Relaxed structures: Zr2GaBi

Shear strain was applied to Zr2GaBi between [001] and [010]. The strain is the decrease of the right angle between them, in hundredths of a radian. Indices refer to the conventional cell of the ordered crystal (Amm2). Only the atoms relaxed in the strained cells.

Zr2GaBi (Amm2), +1.5% shear strain between [001] and [010], relaxed in PBEsol (VASP):
{"group": "Pm", "cell": {"a": 3.918, "b": 4.074, "c": 5.695, "beta": 109.26}, "sites": [["Bi", "1a", 0.9155, 0, 0.8288], ["Ga", "1b", 0.1, 0.5, 0.202], ["Zr", "1a", 0.6349, 0, 0.2764], ["Zr", "1b", 0.3496, 0.5, 0.6928]]}

Zr2GaBi (Amm2), +3% shear strain between [001] and [010], relaxed in PBEsol (VASP):
{"group": "Pm", "cell": {"a": 3.918, "b": 4.074, "c": 5.668, "beta": 108.49}, "sites": [["Bi", "1a", 0.9164, 0, 0.8287], ["Ga", "1b", 0.0993, 0.5, 0.2021], ["Zr", "1a", 0.6317, 0, 0.2764], ["Zr", "1b", 0.3525, 0.5, 0.6928]]}

Zr2GaBi (Amm2), +4.5% shear strain between [001] and [010], relaxed in PBEsol (VASP):
{"group": "Pm", "cell": {"a": 3.919, "b": 4.074, "c": 5.641, "beta": 107.73}, "sites": [["Bi", "1a", 0.9172, 0, 0.8284], ["Ga", "1b", 0.0987, 0.5, 0.2025], ["Zr", "1a", 0.6286, 0, 0.2763], ["Zr", "1b", 0.3555, 0.5, 0.6929]]}
